Relaxed structures: Hf2MnIr

In Hf2MnIr, every Mn atom was replaced by Ni, Cu or Pd. Each began in the structure of Hf2MnIr, and the atoms and the lattice relaxed within its symmetry.

Hf2MnIr (Fm-3m), relaxed in WC (GPAW):
{"group": "Fm-3m", "cell": {"a": 6.38}, "sites": [["Hf", "8c", 0.25, 0.25, 0.25], ["Ir", "4b", 0, 0, 0.5], ["Mn", "4a", 0, 0, 0]]}

Hf2MnIr (Fm-3m), relaxed in r2SCAN-L (VASP):
{"group": "Fm-3m", "cell": {"a": 6.42}, "sites": [["Hf", "8c", 0.25, 0.25, 0.25], ["Ir", "4b", 0, 0, 0.5], ["Mn", "4a", 0, 0, 0]]}

Hf2NiIr (Fm-3m), unstable to distortion according to a learned potential, relaxed in r2SCAN (VASP):
{"group": "Fm-3m", "cell": {"a": 6.431}, "sites": [["Hf", "8c", 0.25, 0.25, 0.25], ["Ir", "4b", 0, 0, 0.5], ["Ni", "4a", 0, 0, 0]]}

Hf2NiIr (Fm-3m), unstable to distortion according to a learned potential, relaxed in PBEsol (Quantum ESPRESSO):
{"group": "Fm-3m", "cell": {"a": 6.398}, "sites": [["Hf", "8c", 0.25, 0.25, 0.25], ["Ir", "4b", 0, 0, 0.5], ["Ni", "4a", 0, 0, 0]]}

Hf2NiIr (Fm-3m), unstable to distortion according to a learned potential, relaxed in WC (GPAW):
{"group": "Fm-3m", "cell": {"a": 6.416}, "sites": [["Hf", "8c", 0.25, 0.25, 0.25], ["Ir", "4b", 0, 0, 0.5], ["Ni", "4a", 0, 0, 0]]}

Hf2NiIr (Fm-3m), unstable to distortion according to a learned potential, relaxed in r2SCAN-L (VASP):
{"group": "Fm-3m", "cell": {"a": 6.453}, "sites": [["Hf", "8c", 0.25, 0.25, 0.25], ["Ir", "4b", 0, 0, 0.5], ["Ni", "4a", 0, 0, 0]]}

Hf2CuIr (Fm-3m), unstable to distortion according to a learned potential, relaxed in r2SCAN (VASP):
{"group": "Fm-3m", "cell": {"a": 6.485}, "sites": [["Cu", "4a", 0, 0, 0], ["Hf", "8c", 0.25, 0.25, 0.25], ["Ir", "4b", 0, 0, 0.5]]}

Hf2CuIr (Fm-3m), unstable to distortion according to a learned potential, relaxed in PBEsol (Quantum ESPRESSO):
{"group": "Fm-3m", "cell": {"a": 6.449}, "sites": [["Cu", "4a", 0, 0, 0], ["Hf", "8c", 0.25, 0.25, 0.25], ["Ir", "4b", 0, 0, 0.5]]}

Hf2CuIr (Fm-3m), unstable to distortion according to a learned potential, relaxed in WC (GPAW):
{"group": "Fm-3m", "cell": {"a": 6.47}, "sites": [["Cu", "4a", 0, 0, 0], ["Hf", "8c", 0.25, 0.25, 0.25], ["Ir", "4b", 0, 0, 0.5]]}

Hf2CuIr (Fm-3m), unstable to distortion according to a learned potential, relaxed in r2SCAN-L (VASP):
{"group": "Fm-3m", "cell": {"a": 6.508}, "sites": [["Cu", "4a", 0, 0, 0], ["Hf", "8c", 0.25, 0.25, 0.25], ["Ir", "4b", 0, 0, 0.5]]}

Hf2PdIr (Fm-3m), unstable to distortion according to a learned potential, relaxed in r2SCAN (VASP):
{"group": "Fm-3m", "cell": {"a": 6.557}, "sites": [["Hf", "8c", 0.25, 0.25, 0.25], ["Ir", "4b", 0, 0, 0.5], ["Pd", "4a", 0, 0, 0]]}

Hf2PdIr (Fm-3m), unstable to distortion according to a learned potential, relaxed in PBEsol (Quantum ESPRESSO):
{"group": "Fm-3m", "cell": {"a": 6.521}, "sites": [["Hf", "8c", 0.25, 0.25, 0.25], ["Ir", "4b", 0, 0, 0.5], ["Pd", "4a", 0, 0, 0]]}

Hf2PdIr (Fm-3m), unstable to distortion according to a learned potential, relaxed in WC (GPAW):
{"group": "Fm-3m", "cell": {"a": 6.54}, "sites": [["Hf", "8c", 0.25, 0.25, 0.25], ["Ir", "4b", 0, 0, 0.5], ["Pd", "4a", 0, 0, 0]]}

Hf2PdIr (Fm-3m), unstable to distortion according to a learned potential, relaxed in r2SCAN-L (VASP):
{"group": "Fm-3m", "cell": {"a": 6.581}, "sites": [["Hf", "8c", 0.25, 0.25, 0.25], ["Ir", "4b", 0, 0, 0.5], ["Pd", "4a", 0, 0, 0]]}

Hf2PdIr (Fm-3m), held on the lattice of Hf2MnIr, relaxed in r2SCAN (VASP):
{"group": "Fm-3m", "cell": {"a": 6.401}, "sites": [["Hf", "8c", 0.25, 0.25, 0.25], ["Ir", "4b", 0, 0, 0.5], ["Pd", "4a", 0, 0, 0]]}

Hf2PdIr (Fm-3m), held on the lattice of Hf2MnIr, relaxed in PBEsol (Quantum ESPRESSO):
{"group": "Fm-3m", "cell": {"a": 6.358}, "sites": [["Hf", "8c", 0.25, 0.25, 0.25], ["Ir", "4b", 0, 0, 0.5], ["Pd", "4a", 0, 0, 0]]}

Hf2PdIr (Fm-3m), held on the lattice of Hf2MnIr, relaxed in WC (GPAW):
{"group": "Fm-3m", "cell": {"a": 6.38}, "sites": [["Hf", "8c", 0.25, 0.25, 0.25], ["Ir", "4b", 0, 0, 0.5], ["Pd", "4a", 0, 0, 0]]}

Hf2PdIr (Fm-3m), held on the lattice of Hf2MnIr, relaxed in r2SCAN-L (VASP):
{"group": "Fm-3m", "cell": {"a": 6.42}, "sites": [["Hf", "8c", 0.25, 0.25, 0.25], ["Ir", "4b", 0, 0, 0.5], ["Pd", "4a", 0, 0, 0]]}
